Relaxed structures: Al2B4SbPAs4

In Al2B4SbPAs4, every B atom was replaced by Ga or In. Each began in the structure of Al2B4SbPAs4, and the atoms and the lattice relaxed within its symmetry.

Al2B4SbPAs4 (Cm), relaxed in HSE06:
{"group": "Cm", "cell": {"a": 6.297, "b": 10.856, "c": 6.293, "beta": 110.9}, "sites": [["Al", "2a", 0.0971, 0.5, 0.8549], ["Al", "2a", 0.1433, 0, 0.4018], ["As", "4b", 0.486, 0.1823, 0.0112], ["As", "4b", 0.4903, 0.3114, 0.5143], ["B", "4b", 0.1215, 0.3356, 0.3763], ["B", "4b", 0.129, 0.1824, 0.8746], ["P", "2a", 0.0325, 0.5, 0.4667], ["Sb", "2a", 0.0235, 0, 0.9738]]}

Al2B4SbPAs4 (Cm), relaxed in r2SCAN+rVV10:
{"group": "Cm", "cell": {"a": 6.301, "b": 10.861, "c": 6.297, "beta": 110.87}, "sites": [["Al", "2a", 0.0966, 0.5, 0.8547], ["Al", "2a", 0.1435, 0, 0.4021], ["As", "4b", 0.4863, 0.1819, 0.0109], ["As", "4b", 0.4908, 0.3118, 0.5141], ["B", "4b", 0.1213, 0.3357, 0.3762], ["B", "4b", 0.1291, 0.1825, 0.8747], ["P", "2a", 0.0322, 0.5, 0.4669], ["Sb", "2a", 0.0226, 0, 0.9746]]}

Al2Ga4SbPAs4 (Cm), relaxed in PBEsol:
{"group": "Cm", "cell": {"a": 6.986, "b": 12.106, "c": 6.985, "beta": 109.36}, "sites": [["Al", "2a", 0.3603, 0.5, 0.6038], ["Al", "2a", 0.3961, 0, 0.1421], ["As", "4b", 0.0006, 0.3357, 0.9995], ["As", "4b", 0.4996, 0.3302, 0.4994], ["Ga", "4b", 0.3694, 0.3236, 0.1278], ["Ga", "4b", 0.3774, 0.1622, 0.6241], ["P", "2a", 0.4991, 0, 0.5023], ["Sb", "2a", 0.0007, 0, 0.0002]]}

Al2Ga4SbPAs4 (Cm), relaxed in r2SCAN:
{"group": "Cm", "cell": {"a": 6.999, "b": 12.127, "c": 6.998, "beta": 109.36}, "sites": [["Al", "2a", 0.3607, 0.5, 0.6042], ["Al", "2a", 0.3957, 0, 0.1413], ["As", "4b", 0.0004, 0.3357, 0.9999], ["As", "4b", 0.4995, 0.3305, 0.4995], ["Ga", "4b", 0.3693, 0.3237, 0.1279], ["Ga", "4b", 0.3775, 0.1623, 0.6242], ["P", "2a", 0.4996, 0, 0.5015], ["Sb", "2a", 0.0006, 0, 0.0001]]}

Al2Ga4SbPAs4 (Cm), relaxed in r2SCAN+rVV10:
{"group": "Cm", "cell": {"a": 6.976, "b": 12.088, "c": 6.975, "beta": 109.36}, "sites": [["Al", "2a", 0.3608, 0.5, 0.604], ["Al", "2a", 0.3958, 0, 0.1414], ["As", "4b", 0.0004, 0.3357, 0.9996], ["As", "4b", 0.4996, 0.3303, 0.4995], ["Ga", "4b", 0.3692, 0.3236, 0.1279], ["Ga", "4b", 0.3775, 0.1623, 0.6242], ["P", "2a", 0.4994, 0, 0.5018], ["Sb", "2a", 0.0005, 0, 0.0002]]}

Al2In4SbPAs4 (Cm), relaxed in PBEsol:
{"group": "Cm", "cell": {"a": 7.33, "b": 12.671, "c": 7.328, "beta": 109.41}, "sites": [["Al", "2a", 0.1038, 0.5, 0.8583], ["Al", "2a", 0.1402, 0, 0.3958], ["As", "4b", 0.0052, 0.3431, 0.9945], ["As", "4b", 0.0073, 0.1619, 0.4937], ["In", "4b", 0.1238, 0.3398, 0.3759], ["In", "4b", 0.1295, 0.173, 0.872], ["P", "2a", 0.4884, 0, 0.5109], ["Sb", "2a", 0.4862, 0.5, 0.0127]]}

Al2In4SbPAs4 (Cm), relaxed in r2SCAN:
{"group": "Cm", "cell": {"a": 7.357, "b": 12.713, "c": 7.354, "beta": 109.47}, "sites": [["Al", "2a", 0.1041, 0.5, 0.8592], ["Al", "2a", 0.1394, 0, 0.3956], ["As", "4b", 0.0056, 0.3433, 0.9942], ["As", "4b", 0.0073, 0.1616, 0.4935], ["In", "4b", 0.1235, 0.3397, 0.3759], ["In", "4b", 0.1298, 0.1729, 0.8718], ["P", "2a", 0.4875, 0, 0.5119], ["Sb", "2a", 0.4865, 0.5, 0.0125]]}

Al2In4SbPAs4 (Cm), relaxed in r2SCAN+rVV10:
{"group": "Cm", "cell": {"a": 7.329, "b": 12.666, "c": 7.327, "beta": 109.46}, "sites": [["Al", "2a", 0.1041, 0.5, 0.859], ["Al", "2a", 0.1395, 0, 0.3956], ["As", "4b", 0.0055, 0.3433, 0.9944], ["As", "4b", 0.0073, 0.1617, 0.4934], ["In", "4b", 0.1236, 0.3397, 0.376], ["In", "4b", 0.1297, 0.1731, 0.8719], ["P", "2a", 0.4877, 0, 0.5116], ["Sb", "2a", 0.4865, 0.5, 0.0125]]}
